Crystal record: CaGaAl2As (P3m1)

The starting structure is that of SrAl2Si2 (P-3m1), with Si replaced by equal parts of Ga and As and Sr replaced by Ca in one ordered arrangement.

Method
PBE: plane-wave DFT (GPAW), gave the structure
PET-OMAD-S: machine-learned potential, relaxed for itself
PW91: plane-wave DFT (VASP), relaxed for itself

Computing times, on virtual CPUs of a shared server
Method | k-points | One run
PBE (GPAW) | 10×10×5 | 73 s on 2 CPUs
PW91 (VASP) | 10×10×5 | not given
revTPSS (VASP) | 10×10×5 | not given
PET-OMAD-S | n/a | under 1 s on 1 CPU
One run is the wall time to compute the 5-atom cell from scratch, at fixed geometry with those k-points, plus any analysis of its bands, orbitals and charges, which differs between methods.

The density of states is a broadened average over interpolated bands, and can be 20% or more from the value at the Fermi level itself.

Structure
The crystal is trigonal (P3m1). Its primitive cell in extended XYZ format, in Å:
5
Lattice="0 3.6629 2.1148 0 -3.6629 2.1148 7.2398 0 0" pbc="T T T"
Al 2.609 0 0
Al 4.431 1.221 2.115
Ca 0.116 -1.221 2.115
Ga 1.894 1.221 2.115
As 5.429 0 0

Properties
Property | Method and value
Formation energy (eV/atom) | PBE gives −0.383, PET-OMAD-S gives −0.412, PW91 gives −0.436
Volume per atom (Å³) | PBE gives 22.43, PET-OMAD-S gives 21.31, PW91 gives 22.26
Bulk modulus (GPa) | PET-OMAD-S gives 54
Density of states at E_F (states/eV per atom) | PBE gives 0.23, PW91 gives 0.21
Highest phonon at Γ (cm⁻¹) | PET-OMAD-S gives 317

It has no band gap in PBE.

Stability
At 0 K, PBE in the program VASP finds no imaginary vibration at the zone centre.